Crystal record: RhPdIn2 (Pm-3m)

This crystal was derived from RhPdIn2 (Fm-3m) by rearranging the Rh and Pd atoms into a pattern of space group Pm-3m.

r2SCAN: meta-GGA DFT (our DFT code), gave the structure
HSE06: hybrid DFT (our DFT code), at the r2SCAN geometry
PBEsol: plane-wave DFT (VASP), relaxed for itself
MACE-MPA-0: machine-learned potential, relaxed for itself

Computing times, on virtual CPUs of a shared Intel Xeon server
Method | k-points | One run
r2SCAN (our DFT code) | 5×5×5 | 68 s on 1 CPU
r2SCAN (VASP) | 5×5×5 | not given
PBEsol (VASP) | 5×5×5 | not given
mBEEF (VASP) | 5×5×5 | not given
r2SCAN (our DFT code, second run) | 5×5×5 | 57 s on 1 CPU
HSE06 (our DFT code) | 5×5×5 | 72 s on 8 CPUs
MACE-MPA-0 | n/a | under 1 s on 1 CPU
One run is the wall time to compute the 16-atom cell from scratch, at fixed geometry with those k-points, plus any analysis of its bands, orbitals and charges, which differs between methods.

HSE06 tends to make a metal's bands too wide and its moments too large, so a GGA is often nearer to measurement. The density of states is a broadened average over interpolated bands, and can be 20% or more from the value at the Fermi level itself.

Formation energy (eV/atom): r2SCAN gives −0.521, PBEsol gives −0.455, MACE-MPA-0 gives −0.464
Volume per atom (Å³): r2SCAN gives 16.94, PBEsol gives 16.69, MACE-MPA-0 gives 17.37
Bulk modulus (GPa): MACE-MPA-0 gives 123
Density of states within 0.4 eV of E_F (states/eV per atom): r2SCAN gives 0.48, HSE06 gives 0.40, PBEsol gives 0.51

It has no band gap in r2SCAN. It has none in HSE06 either.

At 0 K, MACE-MPA-0 finds no imaginary vibration at the zone centre. In r2SCAN another ordering, of space group P4/mmm, lies 9 meV/atom lower.

Cubic, Pm-3m (No. 221), with a = 6.472 Å
Rh 3d (0, 0, 1/2), 1a (0, 0, 0)
Pd 1b (1/2, 1/2, 1/2), 3c (0, 1/2, 1/2)
In 8g (0.248, 0.248, 0.248)